Relaxed structures: HfTi4N5

In HfTi4N5 at 4 GPa, every Ti atom was replaced by Zr or Nb. Each began in the structure of HfTi4N5, and the atoms and the lattice relaxed at 4 GPa within its symmetry.

HfZr4N5 (Immm), at 4 GPa, relaxed in PBE (Quantum ESPRESSO):
{"group": "Immm", "cell": {"a": 3.225, "b": 4.564, "c": 16.17}, "sites": [["Hf", "2a", 0, 0, 0], ["N", "2d", 0, 0.5, 0], ["N", "4j", 0, 0.5, 0.2002], ["N", "4j", 0, 0.5, 0.4028], ["Zr", "4i", 0, 0, 0.1999], ["Zr", "4i", 0, 0, 0.3994]]}

HfNb4N5 (Immm), at 4 GPa, relaxed in PBE (Quantum ESPRESSO):
{"group": "Immm", "cell": {"a": 3.113, "b": 4.383, "c": 15.976}, "sites": [["Hf", "2a", 0, 0, 0], ["N", "2d", 0, 0.5, 0], ["N", "4j", 0, 0.5, 0.2076], ["N", "4j", 0, 0.5, 0.4042], ["Nb", "4i", 0, 0, 0.1923], ["Nb", "4i", 0, 0, 0.3922]]}
